Tetragonal TbFeB2C2 from first principles

The starting structure is that of DyNiB4 (I4/mmm), with Dy replaced by Tb, Ni replaced by Fe, and the B on one of its sites replaced by C.

VASP relaxed the atoms and the lattice in PBE, with PBE PAW potentials (B, C, Fe_pv, Tb_3), a 520 eV cutoff, Gaussian smearing of 0.1 eV and 5×5×5 k-points along the computed cell's own vectors. The spins are collinear and spin–orbit coupling is left out, so no moment has an orbital part. An atom's moment is the part within a sphere round it, so the atoms' moments needn't add up to the cell's. In a test, a search of spin orders like the one below ended with antiparallel spins for three in four known antiferromagnets, and with parallel ones for seven in eight ferromagnets.

Computing times, on virtual CPUs of a shared Intel Xeon server
Method | k-points | Work | Runs | Total CPU time
PBE (VASP) | 5×5×5 | 1 cell of 24 atoms, relaxed | 4 | 96 min
A total includes any relaxation, mostly from another method's geometry, and further runs for band edges, spin states, other properties or references, whose cells and meshes can differ.

The 4f electrons of Tb are frozen in the core, as in Tb³⁺, so no computed moment includes theirs. By Hund's rules the free ion has 9 μB, from spin and orbit together, and a crystal's field can lower that. The PBE formation energy is against the pure elements, each relaxed by the same method, and has no fitted corrections. In a test on known compounds, such values lay typically 0.05 eV per atom from measured enthalpies, and over 0.18 in one case of ten. It doesn't show whether the crystal is stable against other compounds.

The crystal is tetragonal, I4/mmm (No. 139), with a = 7.546 Å, c = 8.113 Å. These and the sites are of the conventional cell, and the computed one has 24 atoms.

Element | Site | Position | Spin moment in PBE, without the 4f electrons of Tb (μB)
B | 16m | 0.2562, 0.2562, 0.1403 | −0.01
C | 16l | 0.0968, 0.3095, 0 | 0.00
Fe | 8j | 0, 0.2310, 1/2 | 0.42
Tb | 4e | 0, 0, 0.2194 | −0.04
Tb | 4d | 0, 1/2, 1/4 | −0.03

Property | Method and value
Net spin moment of the 24-atom cell, without the 4f electrons of Tb | PBE gives 1.44 μB
Formation energy | PBE gives −0.123 eV/atom
Volume | PBE gives 9.62 Å³ per atom

In PBE the state given has parallel spins, and no gap or one of under 0.1 eV. Its spins started with sizes of 3 μB on Fe. The crystal was first relaxed from a start with parallel spins, and two other patterns of signs were then tried at that geometry. The first state is the one given. The nearest other had no atom with a moment of 0.1 μB or more, with a net moment of 0.00 μB for this cell, and lay 6 meV per atom of Fe above it. So small a difference leaves the true order open. The relaxation kept the symmetry of the atoms and their starting spins. Any distortions of under 0.02 Å were then averaged out.